Relaxed structures: In4Al3PAs6

In In4Al3PAs6, every In atom was replaced by Ga or Sb. Each began in the structure of In4Al3PAs6, and the atoms and the lattice relaxed within its symmetry.

In4Al3PAs6 (R3m), relaxed in TM (VASP):
{"group": "R3m", "cell": {"a": 4.138, "c": 71.426}, "sites": [["Al", "3a", 0, 0, 0.1058], ["Al", "3a", 0, 0, 0.2514], ["Al", "3a", 0, 0, 0.6774], ["As", "3a", 0, 0, 0.14], ["As", "3a", 0, 0, 0.2855], ["As", "3a", 0, 0, 0.4289], ["As", "3a", 0, 0, 0.5745], ["As", "3a", 0, 0, 0.7115], ["As", "3a", 0, 0, 0.8571], ["In", "3a", 0, 0, 0.392], ["In", "3a", 0, 0, 0.5376], ["In", "3a", 0, 0, 0.8205], ["In", "3a", 0, 0, 0.9661], ["P", "3a", 0, 0, 0.0018]]}

In4Al3PAs6 (R3m), relaxed in r2SCAN+D3(BJ) (our DFT code):
{"group": "R3m", "cell": {"a": 4.142, "c": 71.329}, "sites": [["Al", "3a", 0, 0, 0.3224], ["Al", "3a", 0, 0, 0.7487], ["Al", "3a", 0, 0, 0.8941], ["As", "3a", 0, 0, 0.1429], ["As", "3a", 0, 0, 0.2883], ["As", "3a", 0, 0, 0.4256], ["As", "3a", 0, 0, 0.5711], ["As", "3a", 0, 0, 0.7145], ["As", "3a", 0, 0, 0.8599], ["In", "3a", 0, 0, 0.0341], ["In", "3a", 0, 0, 0.1796], ["In", "3a", 0, 0, 0.4626], ["In", "3a", 0, 0, 0.6079], ["P", "3a", 0, 0, 0.9983]]}

In4Al3PAs6 (R3m), relaxed in rev-vdW-DF2 (CP2K):
{"group": "R3m", "cell": {"a": 4.205, "c": 72.452}, "sites": [["Al", "3a", 0, 0, 0.1059], ["Al", "3a", 0, 0, 0.2515], ["Al", "3a", 0, 0, 0.6775], ["As", "3a", 0, 0, 0.14], ["As", "3a", 0, 0, 0.2855], ["As", "3a", 0, 0, 0.4289], ["As", "3a", 0, 0, 0.5745], ["As", "3a", 0, 0, 0.7116], ["As", "3a", 0, 0, 0.8571], ["In", "3a", 0, 0, 0.392], ["In", "3a", 0, 0, 0.5375], ["In", "3a", 0, 0, 0.8204], ["In", "3a", 0, 0, 0.966], ["P", "3a", 0, 0, 0.0018]]}

Sb4Al3PAs6 (R3m), unstable to distortion according to a learned potential, relaxed in TM (VASP):
{"group": "R3m", "cell": {"a": 3.903, "c": 91.252}, "sites": [["Al", "3a", 0, 0, 0.3211], ["Al", "3a", 0, 0, 0.745], ["Al", "3a", 0, 0, 0.8949], ["As", "3a", 0, 0, 0.1425], ["As", "3a", 0, 0, 0.2927], ["As", "3a", 0, 0, 0.4196], ["As", "3a", 0, 0, 0.5694], ["As", "3a", 0, 0, 0.7169], ["As", "3a", 0, 0, 0.8668], ["P", "3a", 0, 0, 0.9934], ["Sb", "3a", 0, 0, 0.0342], ["Sb", "3a", 0, 0, 0.1841], ["Sb", "3a", 0, 0, 0.4595], ["Sb", "3a", 0, 0, 0.61]]}

Sb4Al3PAs6 (R3m), unstable to distortion according to a learned potential, relaxed in r2SCAN+D3(BJ) (our DFT code):
{"group": "R3m", "cell": {"a": 3.93, "c": 90.654}, "sites": [["Al", "3a", 0, 0, 0.1051], ["Al", "3a", 0, 0, 0.2546], ["Al", "3a", 0, 0, 0.6788], ["As", "3a", 0, 0, 0.1335], ["As", "3a", 0, 0, 0.2831], ["As", "3a", 0, 0, 0.431], ["As", "3a", 0, 0, 0.5806], ["As", "3a", 0, 0, 0.7075], ["As", "3a", 0, 0, 0.8573], ["P", "3a", 0, 0, 0.0069], ["Sb", "3a", 0, 0, 0.39], ["Sb", "3a", 0, 0, 0.5401], ["Sb", "3a", 0, 0, 0.816], ["Sb", "3a", 0, 0, 0.9656]]}

Sb4Al3PAs6 (R3m), unstable to distortion according to a learned potential, relaxed in rev-vdW-DF2 (CP2K):
{"group": "R3m", "cell": {"a": 3.994, "c": 89.8}, "sites": [["Al", "3a", 0, 0, 0.3217], ["Al", "3a", 0, 0, 0.7462], ["Al", "3a", 0, 0, 0.8945], ["As", "3a", 0, 0, 0.1429], ["As", "3a", 0, 0, 0.2925], ["As", "3a", 0, 0, 0.421], ["As", "3a", 0, 0, 0.5691], ["As", "3a", 0, 0, 0.7173], ["As", "3a", 0, 0, 0.8655], ["P", "3a", 0, 0, 0.994], ["Sb", "3a", 0, 0, 0.0341], ["Sb", "3a", 0, 0, 0.1824], ["Sb", "3a", 0, 0, 0.4595], ["Sb", "3a", 0, 0, 0.6094]]}
